Relaxed structures: Mg3Cu2In

Biaxial strain was applied to Mg3Cu2In in the (001) plane. Positive strain is tensile. Indices refer to the conventional cell of the ordered crystal (P4/mmm). The atoms and the rest of the lattice relaxed, so that the only stress is the imposed one.

Mg3Cu2In (P4/mmm), relaxed in r2SCAN (our DFT code) (doubtful: the k-mesh, or the interpolation on it, may be too coarse):
{"group": "P4/mmm", "cell": {"a": 3.098, "c": 11.066}, "sites": [["Cu", "2h", 0.5, 0.5, 0.1395], ["In", "1d", 0.5, 0.5, 0.5], ["Mg", "1a", 0, 0, 0], ["Mg", "2g", 0, 0, 0.2869]]}

Mg3Cu2In (P4/mmm), relaxed in PBEsol (our DFT code) (doubtful: the k-mesh, or the interpolation on it, may be too coarse):
{"group": "P4/mmm", "cell": {"a": 3.087, "c": 11.036}, "sites": [["Cu", "2h", 0.5, 0.5, 0.14], ["In", "1d", 0.5, 0.5, 0.5], ["Mg", "1a", 0, 0, 0], ["Mg", "2g", 0, 0, 0.287]]}

Mg3Cu2In (P4/mmm), relaxed in MS0 (VASP) (doubtful: the k-mesh, or the interpolation on it, may be too coarse):
{"group": "P4/mmm", "cell": {"a": 3.097, "c": 10.96}, "sites": [["Cu", "2h", 0.5, 0.5, 0.1404], ["In", "1d", 0.5, 0.5, 0.5], ["Mg", "1a", 0, 0, 0], ["Mg", "2g", 0, 0, 0.2873]]}

Mg3Cu2In (P4/mmm), relaxed in HSE12 (our DFT code) (doubtful: this method may have relaxed the cell to another structure than the given one):
{"group": "P4/mmm", "cell": {"a": 3.198, "c": 10.624}, "sites": [["Cu", "2h", 0.5, 0.5, 0.1434], ["In", "1d", 0.5, 0.5, 0.5], ["Mg", "1a", 0, 0, 0], ["Mg", "2g", 0, 0, 0.2924]]}

Mg3Cu2In (P4/mmm), -1.5% biaxial strain in the (001) plane, relaxed in r2SCAN (our DFT code) (doubtful: the k-mesh, or the interpolation on it, may be too coarse):
{"group": "P4/mmm", "cell": {"a": 3.052, "c": 11.176}, "sites": [["Cu", "2h", 0.5, 0.5, 0.1403], ["In", "1d", 0.5, 0.5, 0.5], ["Mg", "1a", 0, 0, 0], ["Mg", "2g", 0, 0, 0.2871]]}

Mg3Cu2In (P4/mmm), -1.5% biaxial strain in the (001) plane, relaxed in PBEsol (our DFT code) (doubtful: the k-mesh, or the interpolation on it, may be too coarse):
{"group": "P4/mmm", "cell": {"a": 3.041, "c": 11.141}, "sites": [["Cu", "2h", 0.5, 0.5, 0.1411], ["In", "1d", 0.5, 0.5, 0.5], ["Mg", "1a", 0, 0, 0], ["Mg", "2g", 0, 0, 0.2877]]}

Mg3Cu2In (P4/mmm), -1.5% biaxial strain in the (001) plane, relaxed in MS0 (VASP) (doubtful: the k-mesh, or the interpolation on it, may be too coarse):
{"group": "P4/mmm", "cell": {"a": 3.051, "c": 11.099}, "sites": [["Cu", "2h", 0.5, 0.5, 0.1418], ["In", "1d", 0.5, 0.5, 0.5], ["Mg", "1a", 0, 0, 0], ["Mg", "2g", 0, 0, 0.2879]]}

Mg3Cu2In (P4/mmm), -1.5% biaxial strain in the (001) plane, relaxed in HSE06 (our DFT code) (doubtful: this method may have relaxed the cell to another structure than the given one):
{"group": "P4/mmm", "cell": {"a": 3.152, "c": 10.824}, "sites": [["Cu", "2h", 0.5, 0.5, 0.143], ["In", "1d", 0.5, 0.5, 0.5], ["Mg", "1a", 0, 0, 0], ["Mg", "2g", 0, 0, 0.2931]]}

Mg3Cu2In (P4/mmm), -0.75% biaxial strain in the (001) plane, relaxed in r2SCAN (our DFT code) (doubtful: the k-mesh, or the interpolation on it, may be too coarse):
{"group": "P4/mmm", "cell": {"a": 3.075, "c": 11.125}, "sites": [["Cu", "2h", 0.5, 0.5, 0.14], ["In", "1d", 0.5, 0.5, 0.5], ["Mg", "1a", 0, 0, 0], ["Mg", "2g", 0, 0, 0.287]]}

Mg3Cu2In (P4/mmm), -0.75% biaxial strain in the (001) plane, relaxed in PBEsol (our DFT code) (doubtful: the k-mesh, or the interpolation on it, may be too coarse):
{"group": "P4/mmm", "cell": {"a": 3.064, "c": 11.091}, "sites": [["Cu", "2h", 0.5, 0.5, 0.1406], ["In", "1d", 0.5, 0.5, 0.5], ["Mg", "1a", 0, 0, 0], ["Mg", "2g", 0, 0, 0.2874]]}

Mg3Cu2In (P4/mmm), -0.75% biaxial strain in the (001) plane, relaxed in MS0 (VASP) (doubtful: the k-mesh, or the interpolation on it, may be too coarse):
{"group": "P4/mmm", "cell": {"a": 3.074, "c": 11.02}, "sites": [["Cu", "2h", 0.5, 0.5, 0.1406], ["In", "1d", 0.5, 0.5, 0.5], ["Mg", "1a", 0, 0, 0], ["Mg", "2g", 0, 0, 0.2875]]}

Mg3Cu2In (P4/mmm), -0.75% biaxial strain in the (001) plane, relaxed in HSE06 (our DFT code) (doubtful: this method may have relaxed the cell to another structure than the given one):
{"group": "P4/mmm", "cell": {"a": 3.176, "c": 10.702}, "sites": [["Cu", "2h", 0.5, 0.5, 0.1432], ["In", "1d", 0.5, 0.5, 0.5], ["Mg", "1a", 0, 0, 0], ["Mg", "2g", 0, 0, 0.2924]]}

Mg3Cu2In (P4/mmm), +0.75% biaxial strain in the (001) plane, relaxed in r2SCAN (our DFT code) (doubtful: the k-mesh, or the interpolation on it, may be too coarse):
{"group": "P4/mmm", "cell": {"a": 3.121, "c": 10.983}, "sites": [["Cu", "2h", 0.5, 0.5, 0.139], ["In", "1d", 0.5, 0.5, 0.5], ["Mg", "1a", 0, 0, 0], ["Mg", "2g", 0, 0, 0.2865]]}

Mg3Cu2In (P4/mmm), +0.75% biaxial strain in the (001) plane, relaxed in PBEsol (our DFT code) (doubtful: the k-mesh, or the interpolation on it, may be too coarse):
{"group": "P4/mmm", "cell": {"a": 3.111, "c": 10.944}, "sites": [["Cu", "2h", 0.5, 0.5, 0.1394], ["In", "1d", 0.5, 0.5, 0.5], ["Mg", "1a", 0, 0, 0], ["Mg", "2g", 0, 0, 0.2865]]}

Mg3Cu2In (P4/mmm), +0.75% biaxial strain in the (001) plane, relaxed in MS0 (VASP) (doubtful: the k-mesh, or the interpolation on it, may be too coarse):
{"group": "P4/mmm", "cell": {"a": 3.121, "c": 10.802}, "sites": [["Cu", "2h", 0.5, 0.5, 0.1405], ["In", "1d", 0.5, 0.5, 0.5], ["Mg", "1a", 0, 0, 0], ["Mg", "2g", 0, 0, 0.288]]}

Mg3Cu2In (P4/mmm), +0.75% biaxial strain in the (001) plane, relaxed in HSE06 (our DFT code) (doubtful: this method may have relaxed the cell to another structure than the given one):
{"group": "P4/mmm", "cell": {"a": 3.224, "c": 10.567}, "sites": [["Cu", "2h", 0.5, 0.5, 0.1429], ["In", "1d", 0.5, 0.5, 0.5], ["Mg", "1a", 0, 0, 0], ["Mg", "2g", 0, 0, 0.2915]]}

Mg3Cu2In (P4/mmm), +1.5% biaxial strain in the (001) plane, relaxed in r2SCAN (our DFT code) (doubtful: the k-mesh, or the interpolation on it, may be too coarse):
{"group": "P4/mmm", "cell": {"a": 3.145, "c": 10.731}, "sites": [["Cu", "2h", 0.5, 0.5, 0.1399], ["In", "1d", 0.5, 0.5, 0.5], ["Mg", "1a", 0, 0, 0], ["Mg", "2g", 0, 0, 0.2884]]}

Mg3Cu2In (P4/mmm), +1.5% biaxial strain in the (001) plane, relaxed in PBEsol (our DFT code) (doubtful: the k-mesh, or the interpolation on it, may be too coarse):
{"group": "P4/mmm", "cell": {"a": 3.134, "c": 10.687}, "sites": [["Cu", "2h", 0.5, 0.5, 0.1402], ["In", "1d", 0.5, 0.5, 0.5], ["Mg", "1a", 0, 0, 0], ["Mg", "2g", 0, 0, 0.2886]]}

Mg3Cu2In (P4/mmm), +1.5% biaxial strain in the (001) plane, relaxed in MS0 (VASP) (doubtful: the k-mesh, or the interpolation on it, may be too coarse):
{"group": "P4/mmm", "cell": {"a": 3.144, "c": 10.632}, "sites": [["Cu", "2h", 0.5, 0.5, 0.1386], ["In", "1d", 0.5, 0.5, 0.5], ["Mg", "1a", 0, 0, 0], ["Mg", "2g", 0, 0, 0.2887]]}

Mg3Cu2In (P4/mmm), +1.5% biaxial strain in the (001) plane, relaxed in HSE12 (our DFT code) (doubtful: this method may have relaxed the cell to another structure than the given one):
{"group": "P4/mmm", "cell": {"a": 3.245, "c": 10.497}, "sites": [["Cu", "2h", 0.5, 0.5, 0.1426], ["In", "1d", 0.5, 0.5, 0.5], ["Mg", "1a", 0, 0, 0], ["Mg", "2g", 0, 0, 0.2912]]}

Mg3Cu2In (P4/mmm), +1.5% biaxial strain in the (001) plane, relaxed in HSE06 (our DFT code) (doubtful: this method may have relaxed the cell to another structure than the given one):
{"group": "P4/mmm", "cell": {"a": 3.248, "c": 10.487}, "sites": [["Cu", "2h", 0.5, 0.5, 0.1426], ["In", "1d", 0.5, 0.5, 0.5], ["Mg", "1a", 0, 0, 0], ["Mg", "2g", 0, 0, 0.2909]]}

Mg3Cu2In (P4/mmm), +1.5% biaxial strain in the (001) plane, other dimensions held, relaxed in r2SCAN (our DFT code) (doubtful: the k-mesh, or the interpolation on it, may be too coarse):
{"group": "P4/mmm", "cell": {"a": 3.145, "c": 11.07}, "sites": [["Cu", "2h", 0.5, 0.5, 0.1381], ["In", "1d", 0.5, 0.5, 0.5], ["Mg", "1a", 0, 0, 0], ["Mg", "2g", 0, 0, 0.2851]]}

Mg3Cu2In (P4/mmm), +1.5% biaxial strain in the (001) plane, other dimensions held, relaxed in PBEsol (our DFT code) (doubtful: the k-mesh, or the interpolation on it, may be too coarse):
{"group": "P4/mmm", "cell": {"a": 3.134, "c": 11.037}, "sites": [["Cu", "2h", 0.5, 0.5, 0.1384], ["In", "1d", 0.5, 0.5, 0.5], ["Mg", "1a", 0, 0, 0], ["Mg", "2g", 0, 0, 0.2849]]}

Mg3Cu2In (P4/mmm), +1.5% biaxial strain in the (001) plane, other dimensions held, relaxed in MS0 (VASP) (doubtful: the k-mesh, or the interpolation on it, may be too coarse):
{"group": "P4/mmm", "cell": {"a": 3.144, "c": 10.96}, "sites": [["Cu", "2h", 0.5, 0.5, 0.139], ["In", "1d", 0.5, 0.5, 0.5], ["Mg", "1a", 0, 0, 0], ["Mg", "2g", 0, 0, 0.2857]]}

Mg3Cu2In (P4/mmm), +1.5% biaxial strain in the (001) plane, other dimensions held, relaxed in HSE06 (our DFT code) (doubtful: this method may have relaxed the cell to another structure than the given one):
{"group": "P4/mmm", "cell": {"a": 3.248, "c": 10.619}, "sites": [["Cu", "2h", 0.5, 0.5, 0.1422], ["In", "1d", 0.5, 0.5, 0.5], ["Mg", "1a", 0, 0, 0], ["Mg", "2g", 0, 0, 0.2907]]}
